Computed properties of Tl2AgInCl6 (P-3m1)

Tl2AgInCl6 was modelled from Tl2CuInCl6 (P-3m1; itself made from TlCoCl3 by substitution) by replacing Cu by Ag.

Method
Structure relaxed by PBE in the program GPAW. Relaxed separately: the machine-learned potential MACE-MPA-0.

Computing times, on virtual CPUs of a shared server
Method | k-points | One run
PBE (GPAW) | 4×4×4 | 3.6 min on 2 CPUs
MACE-MPA-0 | n/a | under 1 s on 1 CPU
One run is the wall time to compute the 10-atom cell from scratch, at fixed geometry with those k-points, plus any analysis of its bands, orbitals and charges, which differs between methods.

A machine-learned potential finds that this structure, once disturbed, distorts and gains at least 7 meV per atom. Spin-orbit coupling is left out of the properties listed below, though the crystal holds Tl.

Structure
The crystal is trigonal (P-3m1). Its primitive cell in POSCAR format:
Tl2AgInCl6
1.0
7.2901 0 0
-3.645 6.3134 0
0 0 6.8146
Cl Ag In Tl
6 1 1 2
Direct
0.8371 0.6741 0.2794
0.8371 0.1629 0.2794
0.6741 0.8371 0.7206
0.1629 0.3259 0.7206
0.3259 0.1629 0.2794
0.1629 0.8371 0.7206
0 0 0
0 0 0.5
0.3333 0.6667 0.3675
0.6667 0.3333 0.6325

Stability
At 0 K, MACE-MPA-0 finds it unstable, with imaginary vibration at the zone centre (down to 47i cm⁻¹).

Properties
Property | PBE | MACE-MPA-0
Band gap (eV) | 2.78 | n/a
Formation energy (eV/atom) | −0.983 | −1.061
Volume per atom (Å³) | 31.36 | 31.31
Harmonic-mean electron mass (m_e) | 0.981 | n/a

In PBE the gap is direct; the valence edge is mainly Ag d and Cl p; the conduction edge is mainly In s and Cl p.